WMo2C3 (P63/mmc)

This crystal was built from WMo2N3 (P-3m1; itself made from MoN by substitution) by rearranging the Mo and W atoms into a pattern of space group P63/mmc, then replacing N by C.

VASP relaxed the cell in PBEsol, with PBE PAW potentials (C, Mo_sv, W_sv), a 520 eV cutoff, Gaussian smearing of 0.1 eV. A copy was also relaxed with the machine-learned potential PET-OMat-S.

Computing times, on virtual CPUs of a shared server
Method | k-points | One run
PBEsol (VASP) | 14×14×2 | 4.1 min on 1 CPU
r2SCAN (VASP) | 14×14×2 | 7.7 min on 2 CPUs
PET-OMat-S | n/a | under 1 s on 1 CPU
One run is the wall time to compute the 12-atom cell from scratch, at fixed geometry with those k-points, plus any analysis of its bands, orbitals and charges, which differs between methods.

The density of states is a broadened average over interpolated bands, and can be 20% or more from the value at the Fermi level itself. The formation energy's elemental references include diamond-cubic C.

Formation energy (eV/atom): PBEsol gives −0.054, PET-OMat-S gives −0.005
Volume per atom (Å³): PBEsol gives 10.31, PET-OMat-S gives 10.56
Bulk modulus (GPa): PET-OMat-S gives 342
Density of states within 0.4 eV of E_F (states/eV per atom): PBEsol gives 0.32

It has no band gap in PBEsol, and the states at the Fermi level are mainly Mo d and W d.

At 0 K, PET-OMat-S finds no imaginary vibration in a supercell of 48 atoms.

The crystal is hexagonal (P63/mmc). Its primitive cell in POSCAR format:
WMo2C3
1.0
-1.4463 2.5051 0
-1.4463 -2.5051 0
0 0 17.0804
C Mo W
6 4 2
Direct
0.6667 0.3333 0.7501
0.3333 0.6667 0.9168
0.6667 0.3333 0.0835
0.3333 0.6667 0.2501
0.6667 0.3333 0.4168
0.3333 0.6667 0.5835
0 0 0.8338
0 0 0.9998
0 0 0.4998
0 0 0.3338
0 0 0.1668
0 0 0.6668